Relaxed structures: WMoSTe3

Biaxial strain was applied to WMoSTe3 in the (0001) plane. Positive strain is tensile. Indices refer to the conventional cell of the ordered crystal (P3m1). The atoms and the rest of the lattice relaxed, so that the only stress is the imposed one.

WMoSTe3 (P3m1), -2.4% biaxial strain in the (0001) plane, relaxed in rev-vdW-DF2 (VASP):
{"group": "P3m1", "cell": {"a": 3.358, "c": 13.783}, "sites": [["Mo", "1c", "2/3", "1/3", 0.7679], ["S", "1a", 0, 0, 0.875], ["Te", "1a", 0, 0, 0.6293], ["Te", "1c", "2/3", "1/3", 0.1049], ["Te", "1c", "2/3", "1/3", 0.3802], ["W", "1a", 0, 0, 0.2428]]}

WMoSTe3 (P3m1), -1.2% biaxial strain in the (0001) plane, relaxed in rev-vdW-DF2 (VASP):
{"group": "P3m1", "cell": {"a": 3.399, "c": 13.697}, "sites": [["Mo", "1c", "2/3", "1/3", 0.7678], ["S", "1a", 0, 0, 0.8745], ["Te", "1a", 0, 0, 0.6295], ["Te", "1c", "2/3", "1/3", 0.1054], ["Te", "1c", "2/3", "1/3", 0.3799], ["W", "1a", 0, 0, 0.2429]]}

WMoSTe3 (P3m1), +1.2% biaxial strain in the (0001) plane, relaxed in rev-vdW-DF2 (VASP):
{"group": "P3m1", "cell": {"a": 3.481, "c": 13.541}, "sites": [["Mo", "1c", "2/3", "1/3", 0.7676], ["S", "1a", 0, 0, 0.8737], ["Te", "1a", 0, 0, 0.63], ["Te", "1c", "2/3", "1/3", 0.1065], ["Te", "1c", "2/3", "1/3", 0.379], ["W", "1a", 0, 0, 0.2431]]}

WMoSTe3 (P3m1), +2.4% biaxial strain in the (0001) plane, relaxed in rev-vdW-DF2 (VASP):
{"group": "P3m1", "cell": {"a": 3.523, "c": 13.44}, "sites": [["Mo", "1c", "2/3", "1/3", 0.7684], ["S", "1a", 0, 0, 0.8738], ["Te", "1a", 0, 0, 0.6308], ["Te", "1c", "2/3", "1/3", 0.1063], ["Te", "1c", "2/3", "1/3", 0.3783], ["W", "1a", 0, 0, 0.2425]]}

WMoSTe3 (P3m1), +2.4% biaxial strain in the (0001) plane, other dimensions held, relaxed in rev-vdW-DF2 (VASP):
{"group": "P3m1", "cell": {"a": 3.523, "c": 13.624}, "sites": [["Mo", "1c", "2/3", "1/3", 0.7685], ["S", "1a", 0, 0, 0.8726], ["Te", "1a", 0, 0, 0.6326], ["Te", "1c", "2/3", "1/3", 0.1077], ["Te", "1c", "2/3", "1/3", 0.3764], ["W", "1a", 0, 0, 0.2422]]}
